Relaxed structures: MgSn2O3

In a sheet of MgSn2O3, every Mg atom was replaced by Zn or Cd. Each began in the structure of MgSn2O3, and the atoms and the in-plane lattice relaxed within its symmetry.

A sheet of MgSn2O3, relaxed in PBE:
12
Lattice="5.5171 0 0 -2.7586 8.2803 0 0 0 15.2447" pbc="T T F"
Sn 0 1.382 6.489
Sn 0 6.898 6.489
Mg 2.759 4.14 7.237
O 1.379 0 7.622
O 4.138 0 7.622
O 1.379 2.745 7.622
O 4.138 2.745 7.622
O -1.379 5.535 7.622
O 1.379 5.535 7.622
Mg 0 4.14 8.008
Sn 2.759 1.382 8.755
Sn 2.759 6.898 8.755

A sheet of ZnSn2O3, unstable to distortion according to a learned potential, relaxed in PBE:
12
Lattice="5.5086 0 0 -2.7543 8.3087 0 0 0 15.2859" pbc="T T F"
Sn 0 1.37 6.489
Sn 0 6.939 6.489
Zn 2.754 4.154 7.263
O 1.377 0 7.643
O 4.131 0 7.643
O 1.377 2.734 7.643
O 4.131 2.734 7.643
O -1.377 5.574 7.643
O 1.377 5.574 7.643
Zn 0 4.154 8.023
Sn 2.754 1.37 8.797
Sn 2.754 6.939 8.797

A sheet of CdSn2O3, held on the lattice of MgSn2O3, relaxed in PBE:
12
Lattice="5.5171 0 0 -2.7586 8.2804 0 0 0 15.2447" pbc="T T F"
Sn 0 1.345 6.468
Sn 0 6.935 6.468
Cd 2.759 4.14 6.811
O 1.379 0 7.622
O 4.138 0 7.622
O 1.379 2.619 7.622
O 4.138 2.619 7.622
O -1.379 5.661 7.622
O 1.379 5.661 7.622
Cd 0 4.14 8.433
Sn 2.759 1.345 8.776
Sn 2.759 6.935 8.776
